Relaxed structures: ZrTaC2

In ZrTaC2, every C atom was replaced by Si or Ge. Each began in the structure of ZrTaC2, and the atoms and the lattice relaxed within its symmetry.

ZrTaC2 (R-3m), relaxed in PBE (VASP):
{"group": "R-3m", "cell": {"a": 3.236, "c": 15.942}, "sites": [["C", "6c", 0, 0, 0.2545], ["Ta", "3a", 0, 0, 0], ["Zr", "3b", 0, 0, 0.5]]}

ZrTaC2 (R-3m), relaxed in revPBE (SIESTA):
{"group": "R-3m", "cell": {"a": 3.244, "c": 15.986}, "sites": [["C", "6c", 0, 0, 0.2547], ["Ta", "3a", 0, 0, 0], ["Zr", "3b", 0, 0, 0.5]]}

ZrTaGe2 (R-3m), relaxed in revPBE (SIESTA):
{"group": "R-3m", "cell": {"a": 3.82, "c": 18.727}, "sites": [["Ge", "6c", 0, 0, 0.2539], ["Ta", "3a", 0, 0, 0], ["Zr", "3b", 0, 0, 0.5]]}
